Crystal record: CaZnIn5 (P4/mmm)

The starting structure is a calculated one from the Alexandria database (agm005750888).

Method
r2SCAN: meta-GGA DFT (our DFT code), gave the structure
PBEsol: plane-wave DFT (our DFT code), relaxed for itself
PET-MAD-S 1.6: machine-learned potential, relaxed for itself

Computing times, on virtual CPUs of a shared AMD EPYC server
Method | k-points | One run
r2SCAN (our DFT code) | 7×7×5 | 38 s on 1 CPU
PBEsol (our DFT code) | 7×7×5 | 32 s on 1 CPU
MS1 (VASP) | 7×7×5 | not given
rSCAN (GPAW) | 7×7×5 | not given
HSE06 (our DFT code) | 6×6×4 | 56 s on 4 CPUs
PET-MAD-S 1.6 | n/a | under 1 s on 1 CPU
One run is the wall time to compute the 7-atom cell from scratch, at fixed geometry with those k-points, plus any analysis of its bands, orbitals and charges, which differs between methods.

The resistivity is only the part that phonons cause in a perfect, ordered crystal, by the Boltzmann equation with harmonic phonons and no thermal expansion. In tests, half of 74 compounds measured 1.1 to 2 times r2SCAN's value, or 1.2 to 2.1 times PBEsol's, in part from their defects. A quarter measured more, carbides often several times as much, and a few about a third less than was computed. The mean over directions is the inverse of the mean conductivity, and is near a polycrystal's value.

Structure
The crystal is tetragonal, P4/mmm (No. 123), with a = 4.859 Å, c = 7.406 Å. Its sites are Ca 1a (0, 0, 0); Zn 1b (0, 0, 1/2); In 1c (1/2, 1/2, 0), 4i (0, 1/2, 0.294).

Properties
Formation energy (eV/atom): r2SCAN gives −0.224, PBEsol gives −0.181, PET-MAD-S 1.6 gives −0.206
Volume per atom (Å³): r2SCAN gives 24.97, PBEsol gives 24.30, PET-MAD-S 1.6 gives 24.60
Resistivity from phonons at 300 K (mean over directions), in μΩ cm: r2SCAN gives 14.5, PBEsol gives 13.8
Bulk modulus (GPa): PBEsol gives 45, PET-MAD-S 1.6 gives 41

It has no band gap in r2SCAN, and the states at the Fermi level are mainly In p and In s. It has none in HSE06 either.

Stability
At 0 K, r2SCAN finds no imaginary vibration in a supercell of 126 atoms, though PET-MAD-S 1.6 finds a vibration that is very soft or unstable.